Relaxed structures: W2TiMoTe8

In W2TiMoTe8, one W atom in 6 (site 1 of 2) was replaced by Cr, Nb or Ta. All runs used one cell of 36 atoms, in which the atoms and the lattice relaxed.

W2TiMoTe8 (P3m1), relaxed in rVV10:
{"group": "P3m1", "cell": {"a": 3.638, "c": 28.31}, "sites": [["Mo", "1b", "1/3", "2/3", 0.8752], ["Te", "1b", "1/3", "2/3", 0.0607], ["Te", "1b", "1/3", "2/3", 0.1889], ["Te", "1b", "1/3", "2/3", 0.5603], ["Te", "1b", "1/3", "2/3", 0.6901], ["Te", "1c", "2/3", "1/3", 0.3106], ["Te", "1c", "2/3", "1/3", 0.4389], ["Te", "1c", "2/3", "1/3", 0.8113], ["Te", "1c", "2/3", "1/3", 0.9391], ["Ti", "1c", "2/3", "1/3", 0.6252], ["W", "1b", "1/3", "2/3", 0.3748], ["W", "1c", "2/3", "1/3", 0.1248]]}

Cr substituting for W (site 1 of 2) in W2TiMoTe8 (P3m1), 1 in 6, spin-polarized, relaxed in r2SCAN+rVV10:
{"group": "P31m", "cell": {"a": 6.23, "c": 28.172}, "sites": [["Cr", "1a", 0, 0, 0.3743], ["Mo", "1a", 0, 0, 0.8756], ["Mo", "2b", "1/3", "2/3", 0.8756], ["Te", "1a", 0, 0, 0.0622], ["Te", "1a", 0, 0, 0.1881], ["Te", "1a", 0, 0, 0.5608], ["Te", "1a", 0, 0, 0.6889], ["Te", "2b", "1/3", "2/3", 0.062], ["Te", "2b", "1/3", "2/3", 0.1884], ["Te", "2b", "1/3", "2/3", 0.5606], ["Te", "2b", "1/3", "2/3", 0.6889], ["Te", "3c", 0, 0.3284, 0.4367], ["Te", "3c", 0, 0.3284, 0.3121], ["Te", "3c", 0, 0.3333, 0.9386], ["Te", "3c", 0, 0.3333, 0.8126], ["Ti", "3c", 0, 0.3333, 0.6249], ["W", "2b", "1/3", "2/3", 0.3744], ["W", "3c", 0, 0.3341, 0.1252]]}

Cr substituting for W (site 1 of 2) in W2TiMoTe8 (P3m1), 1 in 6, spin-polarized, relaxed in rVV10:
{"group": "P31m", "cell": {"a": 6.303, "c": 28.224}, "sites": [["Cr", "1a", 0, 0, 0.3747], ["Mo", "1a", 0, 0, 0.8752], ["Mo", "2b", "1/3", "2/3", 0.8752], ["Te", "1a", 0, 0, 0.0615], ["Te", "1a", 0, 0, 0.1895], ["Te", "1a", 0, 0, 0.5597], ["Te", "1a", 0, 0, 0.6895], ["Te", "2b", "1/3", "2/3", 0.0612], ["Te", "2b", "1/3", "2/3", 0.19], ["Te", "2b", "1/3", "2/3", 0.5593], ["Te", "2b", "1/3", "2/3", 0.6895], ["Te", "3c", 0, 0.3245, 0.3119], ["Te", "3c", 0, 0.3245, 0.4375], ["Te", "3c", 0, 0.3333, 0.9393], ["Te", "3c", 0, 0.3333, 0.8111], ["Ti", "3c", 0, 0.3336, 0.6245], ["W", "2b", "1/3", "2/3", 0.3747], ["W", "3c", 0, 0.3345, 0.1256]]}

Nb substituting for W (site 1 of 2) in W2TiMoTe8 (P3m1), 1 in 6, relaxed in r2SCAN+rVV10:
{"group": "P31m", "cell": {"a": 6.236, "c": 28.113}, "sites": [["Mo", "1a", 0, 0, 0.8756], ["Mo", "2b", "1/3", "2/3", 0.8756], ["Nb", "1a", 0, 0, 0.3738], ["Te", "1a", 0, 0, 0.0623], ["Te", "1a", 0, 0, 0.1888], ["Te", "1a", 0, 0, 0.5608], ["Te", "1a", 0, 0, 0.6893], ["Te", "2b", "1/3", "2/3", 0.0624], ["Te", "2b", "1/3", "2/3", 0.1886], ["Te", "2b", "1/3", "2/3", 0.5609], ["Te", "2b", "1/3", "2/3", 0.6893], ["Te", "3c", 0, 0.3333, 0.9386], ["Te", "3c", 0, 0.3333, 0.8125], ["Te", "3c", 0, 0.3394, 0.3099], ["Te", "3c", 0, 0.3397, 0.4378], ["Ti", "3c", 0, 0.3333, 0.625], ["W", "2b", "1/3", "2/3", 0.3737], ["W", "3c", 0, 0.3331, 0.1256]]}

Nb substituting for W (site 1 of 2) in W2TiMoTe8 (P3m1), 1 in 6, relaxed in rVV10:
{"group": "P31m", "cell": {"a": 6.33, "c": 28.146}, "sites": [["Mo", "1a", 0, 0, 0.875], ["Mo", "2b", "1/3", "2/3", 0.875], ["Nb", "1a", 0, 0, 0.3744], ["Te", "1a", 0, 0, 0.0611], ["Te", "1a", 0, 0, 0.1898], ["Te", "1a", 0, 0, 0.56], ["Te", "1a", 0, 0, 0.6901], ["Te", "2b", "1/3", "2/3", 0.0612], ["Te", "2b", "1/3", "2/3", 0.1896], ["Te", "2b", "1/3", "2/3", 0.5602], ["Te", "2b", "1/3", "2/3", 0.69], ["Te", "3c", 0, 0.3333, 0.9391], ["Te", "3c", 0, 0.3334, 0.8109], ["Te", "3c", 0, 0.3388, 0.3096], ["Te", "3c", 0, 0.3392, 0.4394], ["Ti", "3c", 0, 0.3331, 0.625], ["W", "2b", "1/3", "2/3", 0.3744], ["W", "3c", 0, 0.333, 0.1255]]}

Ta substituting for W (site 1 of 2) in W2TiMoTe8 (P3m1), 1 in 6, relaxed in r2SCAN+rVV10:
{"group": "P31m", "cell": {"a": 6.235, "c": 28.135}, "sites": [["Mo", "1a", 0, 0, 0.8756], ["Mo", "2b", "1/3", "2/3", 0.8756], ["Ta", "1a", 0, 0, 0.3739], ["Te", "1a", 0, 0, 0.0623], ["Te", "1a", 0, 0, 0.1886], ["Te", "1a", 0, 0, 0.5609], ["Te", "1a", 0, 0, 0.6893], ["Te", "2b", "1/3", "2/3", 0.0623], ["Te", "2b", "1/3", "2/3", 0.1885], ["Te", "2b", "1/3", "2/3", 0.561], ["Te", "2b", "1/3", "2/3", 0.6893], ["Te", "3c", 0, "1/3", 0.9386], ["Te", "3c", 0, 0.3333, 0.8125], ["Te", "3c", 0, 0.3386, 0.3101], ["Te", "3c", 0, 0.3389, 0.4377], ["Ti", "3c", 0, 0.3332, 0.6251], ["W", "2b", "1/3", "2/3", 0.3738], ["W", "3c", 0, 0.3331, 0.1255]]}

Ta substituting for W (site 1 of 2) in W2TiMoTe8 (P3m1), 1 in 6, relaxed in rVV10:
{"group": "P31m", "cell": {"a": 6.327, "c": 28.182}, "sites": [["Mo", "1a", 0, 0, 0.8751], ["Mo", "2b", "1/3", "2/3", 0.8751], ["Ta", "1a", 0, 0, 0.3744], ["Te", "1a", 0, 0, 0.0609], ["Te", "1a", 0, 0, 0.1894], ["Te", "1a", 0, 0, 0.5603], ["Te", "1a", 0, 0, 0.6903], ["Te", "2b", "1/3", "2/3", 0.061], ["Te", "2b", "1/3", "2/3", 0.1893], ["Te", "2b", "1/3", "2/3", 0.5605], ["Te", "2b", "1/3", "2/3", 0.6902], ["Te", "3c", 0, 0.3333, 0.9391], ["Te", "3c", 0, 0.3333, 0.8111], ["Te", "3c", 0, 0.3384, 0.3096], ["Te", "3c", 0, 0.3386, 0.4393], ["Ti", "3c", 0, 0.3332, 0.6253], ["W", "2b", "1/3", "2/3", 0.3744], ["W", "3c", 0, 0.3331, 0.1252]]}
